Computed properties of MgIrRuNiC (Pmmm)

MgIrRuNiC was modelled from MgRh2CoC (P4/mmm) by replacing Rh by Ru, then making a 1 + 1 superlattice of Ru and Ir (100) planes, then replacing Co by Ni.

The geometry is from r2SCAN (our DFT code, 500 eV cutoff) under symmetry constraints. Single-point runs followed with RPA@r2SCAN (VASP). Values from the hybrid HSE06 (our DFT code) follow a separate relaxation.

Computing times, on virtual CPUs of a shared AMD EPYC server
Method | k-points | One run
r2SCAN (our DFT code) | 10×9×9 | 58 s on 1 CPU
r2SCAN (VASP) | 10×9×9 | not given
r2SCAN+rVV10 (our DFT code) | 10×9×9 | 32 s on 1 CPU
OFR2 (VASP) | 10×9×9 | not given
HSE06 (our DFT code) | 8×7×7 | 60 s on 2 CPUs
RPA@r2SCAN (VASP) | n/a | not given
PBEsol+DMFT (w2dynamics) | 12×10×10 | not given
One run is the wall time to compute the 5-atom cell from scratch, at fixed geometry with those k-points, plus any analysis of its bands, orbitals and charges, which differs between methods. The RPA's time for a cell covers about twenty starts of its program, on the primitive cell and several k-meshes, which count as one run. DMFT's k-points and times are for primitive cells, which can have fewer atoms, and one run covers its bands and all the iterations of its loop.

The properties listed below are for a state with no moment on Ni. The formation energy's elemental references include diamond-cubic C. The RPA's numerical error is about 5 meV per atom in a crystal with a clear gap and 15 in one without, or at times three times that, so it doesn't resolve smaller differences. Its formation energies count from magnetic elements whose own energies can be 0.1 to 0.2 eV per atom off. HSE06 tends to make a metal's bands too wide and its moments too large, so a GGA is often nearer to measurement. The density of states is a broadened average over interpolated bands, and can be 20% or more from the value at the Fermi level itself.

Property | r2SCAN | HSE06 | RPA@r2SCAN
Formation energy (eV/atom) | −0.075 | −0.112 | −0.027
Volume per atom (Å³) | 12.42 | 12.26 | n/a
Bulk modulus (GPa) | 228 | n/a | n/a
Density of states at E_F (states/eV per atom) | 0.80 | 0.61 | n/a
Shear modulus (GPa) | 105 | n/a | n/a

It has no band gap in r2SCAN, and the states at the Fermi level are mainly Ru d, Ni d and Ir d. It has none in HSE06 either. Dynamical mean-field theory (PBEsol+DMFT in w2dynamics; U = 8.5 eV and J = 0.93 eV on Ni d; U = 4.7 eV and J = 0.62 eV on Ru d) describes the paramagnet at 600 K. Such results depend on U and J. The paramagnet is a Fermi liquid. It has a mass enhancement of 1.3 and no large unscreened d moment.

At 0 K, PBEsol in our DFT code finds no imaginary vibration at the zone centre, though HSE06 finds almost no stiffness against one strain.

The crystal is orthorhombic (Pmmm). Its primitive cell in POSCAR format:
MgIrRuNiC
1.0
0 -3.7973 0
-4.0483 0 0
0 0 -4.0406
C Mg Ni Ir Ru
1 1 1 1 1
Direct
0.5 0.5 0.5
0 0 0
0 0.5 0.5
0.5 0.5 0
0.5 0 0.5